Relaxed structures: NbSiC2

The Si and Nb atoms of NbSiC2 were arranged in different patterns on the sites that they share. All patterns used one cell of 16 atoms with 8 of these sites, and the atoms and the lattice relaxed.

NbSiC2 (P3m1), P3m1 order with 38% unlike pairs, relaxed in PBE (VASP):
{"group": "P3m1", "cell": {"a": 3.221, "c": 22.059}, "sites": [["C", "1a", 0, 0, 0.379], ["C", "1a", 0, 0, 0.8786], ["C", "1b", "1/3", "2/3", 0.2405], ["C", "1b", "1/3", "2/3", 0.4896], ["C", "1b", "1/3", "2/3", 0.7657], ["C", "1b", "1/3", "2/3", 0.9923], ["C", "1c", "2/3", "1/3", 0.129], ["C", "1c", "2/3", "1/3", 0.6284], ["Nb", "1b", "1/3", "2/3", 0.0903], ["Nb", "1b", "1/3", "2/3", 0.3405], ["Nb", "1b", "1/3", "2/3", 0.5909], ["Nb", "1c", "2/3", "1/3", 0.7226], ["Si", "1a", 0, 0, 0.4681], ["Si", "1a", 0, 0, 0.9664], ["Si", "1b", "1/3", "2/3", 0.8521], ["Si", "1c", "2/3", "1/3", 0.218]]}

NbSiC2 (P3m1), P3m1 order with 25% unlike pairs, relaxed in PBE (VASP):
{"group": "P3m1", "cell": {"a": 3.218, "c": 11.014}, "sites": [["C", "1a", 0, 0, 0.2481], ["C", "1b", "1/3", "2/3", 0.7492], ["C", "1c", "2/3", "1/3", 0.022], ["C", "1c", "2/3", "1/3", 0.4744], ["Nb", "1b", "1/3", "2/3", 0.5595], ["Nb", "1c", "2/3", "1/3", 0.8232], ["Si", "1a", 0, 0, 0.0714], ["Si", "1c", "2/3", "1/3", 0.3002]]}

NbSiC2 (P3m1), P3m1 order with 12% unlike pairs, relaxed in PBE (VASP):
{"group": "P3m1", "cell": {"a": 3.227, "c": 21.89}, "sites": [["C", "1a", 0, 0, 0.3658], ["C", "1a", 0, 0, 0.8856], ["C", "1b", "1/3", "2/3", 0.0226], ["C", "1b", "1/3", "2/3", 0.2515], ["C", "1b", "1/3", "2/3", 0.4798], ["C", "1b", "1/3", "2/3", 0.7512], ["C", "1c", "2/3", "1/3", 0.1365], ["C", "1c", "2/3", "1/3", 0.6147], ["Nb", "1a", 0, 0, 0.9794], ["Nb", "1b", "1/3", "2/3", 0.5795], ["Nb", "1b", "1/3", "2/3", 0.8469], ["Nb", "1c", "2/3", "1/3", 0.7113], ["Si", "1a", 0, 0, 0.4541], ["Si", "1b", "1/3", "2/3", 0.1095], ["Si", "1b", "1/3", "2/3", 0.3393], ["Si", "1c", "2/3", "1/3", 0.2243]]}
